Relaxed structures: Bi2CdS4

Hydrostatic pressure was applied to Bi2CdS4. The atoms and the lattice relaxed at each pressure.

Bi2CdS4 (I-42d), at 2 GPa, relaxed in PBE (Quantum ESPRESSO):
{"group": "I-42d", "cell": {"a": 9.42, "c": 8.153}, "sites": [["Bi", "8d", 0.2148, 0.75, 0.125], ["Cd", "4b", 0, 0, 0.5], ["S", "16e", 0.0449, 0.7439, 0.3934]]}

Bi2CdS4 (I-42d), at 4 GPa, relaxed in PBE (Quantum ESPRESSO):
{"group": "I-42d", "cell": {"a": 9.216, "c": 8.113}, "sites": [["Bi", "8d", 0.2077, 0.75, 0.125], ["Cd", "4b", 0, 0, 0.5], ["S", "16e", 0.0468, 0.7336, 0.4041]]}

Bi2CdS4 (I-42d), at 6 GPa, relaxed in PBE (Quantum ESPRESSO):
{"group": "I-42d", "cell": {"a": 8.237, "c": 8.616}, "sites": [["Bi", "8d", 0.1221, 0.75, 0.125], ["Cd", "4b", 0, 0, 0.5], ["S", "16e", 0.0696, 0.6923, 0.4419]]}

Bi2CdS4 (I-42d), at 8 GPa, relaxed in PBE (Quantum ESPRESSO):
{"group": "I-42d", "cell": {"a": 8.183, "c": 8.541}, "sites": [["Bi", "8d", 0.1207, 0.75, 0.125], ["Cd", "4b", 0, 0, 0.5], ["S", "16e", 0.0699, 0.6912, 0.4434]]}
